Hf3TiRh4Si4 (Cc)

Hf3TiRh4Si4 was built from TiRhSi (Pnma) by replacing 75% of the Ti by Hf in an ordered pattern, then rearranging the Ti and Hf atoms into a pattern of space group Cc.

The geometry is from r2SCAN (our DFT code, 500 eV cutoff) under symmetry constraints. Single-point runs followed with the hybrid HSE06 (our DFT code) and the hybrid HSE12 (our DFT code). Values from the machine-learned potential PET-OMAD-S follow a separate relaxation.

Computing times, on virtual CPUs of a shared AMD EPYC server
Method | k-points | One run
r2SCAN (our DFT code) | 5×5×5 | 4.1 min on 2 CPUs
r2SCAN (VASP) | 5×5×5 | not given
HSE06 (our DFT code) | 5×5×5 | 2.4 min on 16 CPUs
HSE12 (our DFT code) | 5×5×5 | 2.5 min on 16 CPUs
PET-OMAD-S | n/a | under 1 s on 1 CPU
One run is the wall time to compute the 24-atom cell from scratch, at fixed geometry with those k-points, plus any analysis of its bands, orbitals and charges, which differs between methods.

HSE06 tends to make a metal's bands too wide and its moments too large, so a GGA is often nearer to measurement. HSE12 tends to make a metal's bands too wide and its moments too large, so a GGA is often nearer to measurement. HSE12 is a refit of the screened hybrid HSE06, with more exact exchange. The density of states is a broadened average over interpolated bands, and can be 20% or more from the value at the Fermi level itself. The k-mesh alone can make changes of about 3% in the density of states, so its trend here is hardly resolved.

Monoclinic, Cc (No. 9), with a = 7.757 Å, b = 12.873 Å, c = 8.321 Å, β = 117.7°
Si 4a (0.055, 0.7371, 0.110), 4a (0.054, 0.2360, 0.121), 4a (0.184, 0.0092, 0.883), 4a (0.190, 0.4897, 0.376)
Ti 4a (0.401, 0.6360, 0.314)
Hf 4a (0.406, 0.1358, 0.313), 4a (0.336, 0.1162, 0.685), 4a (0.341, 0.3856, 0.179)
Rh 4a (0.211, 0.2006, 0.931), 4a (0.215, 0.3014, 0.432), 4a (0.028, 0.0507, 0.066), 4a (0.029, 0.5489, 0.060)

Property | Method and value
Formation energy (eV/atom) | r2SCAN gives −1.093, PET-OMAD-S gives −1.101
Volume per atom (Å³) | r2SCAN gives 15.32, PET-OMAD-S gives 15.09
Bulk modulus (GPa) | PET-OMAD-S gives 180
Density of states within 0.4 eV of E_F (states/eV per atom) | r2SCAN gives 0.61, HSE06 gives 0.50, HSE12 gives 0.45

It has no band gap in r2SCAN, and the states at the Fermi level are mainly Hf d and Rh d. It has none in HSE06 or HSE12 either.

At 0 K, PET-OMAD-S finds no imaginary vibration at the zone centre.